Crystal record: Mn4BC (P4/mbm)

This crystal was built from Cr2B (I4/mcm) by making a 2 + 2 superlattice of B and C (001) planes, then replacing Cr by Mn.

We optimised the atoms and lattice with plane-wave r2SCAN, keeping the symmetry. For comparison we relaxed it with the hybrid HSE06, PBEsol and the machine-learned potential PET-OMat-S.

Computing times, on virtual CPUs of a shared AMD EPYC server
Method | k-points | One run
r2SCAN | 7×7×4 | 98 s on 1 CPU
PBEsol | 7×7×4 | 56 s on 1 CPU
HSE06 | 7×7×4 | 90 s on 12 CPUs
HSE12s | 7×7×4 | 2.3 min on 12 CPUs
PET-OMat-S | n/a | under 1 s on 1 CPU
One run is the wall time to compute the 24-atom cell from scratch, at fixed geometry with those k-points, plus any analysis of its bands, orbitals and charges, which differs between methods.

The properties listed below are for a state with no moment on Mn. The formation energy's elemental references include diamond-cubic C and antiferromagnetic fcc Mn. HSE06 tends to make a metal's bands too wide and its moments too large, so a GGA is often nearer to measurement. The density of states is a broadened average over interpolated bands, and can be 20% or more from the value at the Fermi level itself.

The crystal is tetragonal, P4/mbm (No. 127), with a = 4.967 Å, c = 8.198 Å. Its sites are C 4e (0, 0, 0.348); B 4e (0, 0, 0.123); Mn 8k (0.159, 0.341, 0.253), 4g (0.341, 0.159, 0), 4h (0.333, 0.167, 1/2).

At 0 K, r2SCAN finds a vibration that is very soft or unstable. In r2SCAN it is unstable against its elements.

Formation energy (eV/atom): r2SCAN gives 0.136, PBEsol gives −0.235, PET-OMat-S gives −0.176
Volume per atom (Å³): r2SCAN gives 8.43, HSE06 gives 8.22, PBEsol gives 8.35, PET-OMat-S gives 8.74
Density of states within 0.4 eV of E_F (states/eV per atom): r2SCAN gives 1.04, HSE06 gives 0.63, PBEsol gives 1.07
Highest phonon at Γ (cm⁻¹): PBEsol gives 635, PET-OMat-S gives 632

It has no band gap in r2SCAN, and the states at the Fermi level are mainly Mn d. It has none in HSE06 or HSE12s either.